Computed properties of Zr3CoPtNiAl3 (P-6)

The starting structure is a calculated one from the Open Quantum Materials Database.

We optimised the atoms and lattice with plane-wave r2SCAN in our DFT code, keeping the symmetry. We then ran the hybrid HSE06 (our DFT code) and the hybrid HSEsol+SOC (our DFT code) on the result. For comparison we relaxed it with PBEsol (our DFT code).

Computing times, on virtual CPUs of a shared AMD EPYC server
Method | k-points | One run
r2SCAN (our DFT code) | 6×6×10 | 86 s on 1 CPU
PBEsol (our DFT code) | 6×6×10 | 57 s on 1 CPU
SCAN+rVV10 (VASP) | 6×6×10 | not given
r2SCAN+rVV10 (VASP) | 6×6×10 | not given
HSE06 (our DFT code) | 6×6×10 | 1.9 min on 8 CPUs
HSEsol+SOC (our DFT code) | 6×6×10 | 5.4 min on 16 CPUs
One run is the wall time to compute the 9-atom cell from scratch, at fixed geometry with those k-points, plus any analysis of its bands, orbitals and charges, which differs between methods.

The properties listed below are for a state with no moment on Co or Ni. HSE06 tends to make a metal's bands too wide and its moments too large, so a GGA is often nearer to measurement. HSEsol+SOC tends to make a metal's bands too wide and its moments too large, so a GGA is often nearer to measurement. HSEsol is HSE06's screened hybrid on PBEsol in place of PBE. The density of states is a broadened average over interpolated bands, and can be 20% or more from the value at the Fermi level itself.

The crystal is hexagonal (P-6). Its primitive cell in extended XYZ format, in Å:
9
Lattice="7.0284 0 0 -3.5142 6.0868 0 0 0 3.4416" pbc="T T T"
Al -0.853 5.565 1.721
Al -0.879 2.565 1.721
Al 1.732 4.043 1.721
Co 0 0 1.721
Ni 0 4.058 0
Zr 4.164 4.175 0
Zr 1.33 1.519 0
Zr 5.048 0.393 0
Pt 3.514 2.029 1.721

Formation energy (eV/atom): r2SCAN gives −0.800, PBEsol gives −0.788
Volume per atom (Å³): r2SCAN gives 16.36, PBEsol gives 16.08
Bulk modulus (GPa): PBEsol gives 157
Density of states at E_F (states/eV per atom): r2SCAN gives 0.43, HSE06 gives 0.32, PBEsol gives 0.47, HSEsol+SOC gives 0.32
Shear modulus (GPa): PBEsol gives 63
Debye temperature from elasticity (K): PBEsol gives 379
Highest phonon at Γ (cm⁻¹): PBEsol gives 332

It has no band gap in r2SCAN. It has none in HSE06 or HSEsol+SOC either. The force field EAM has no result, as it relaxes the crystal to another structure.

At 0 K, PBEsol finds an imaginary vibration in a supercell of 144 atoms, which may only come from too few k-points.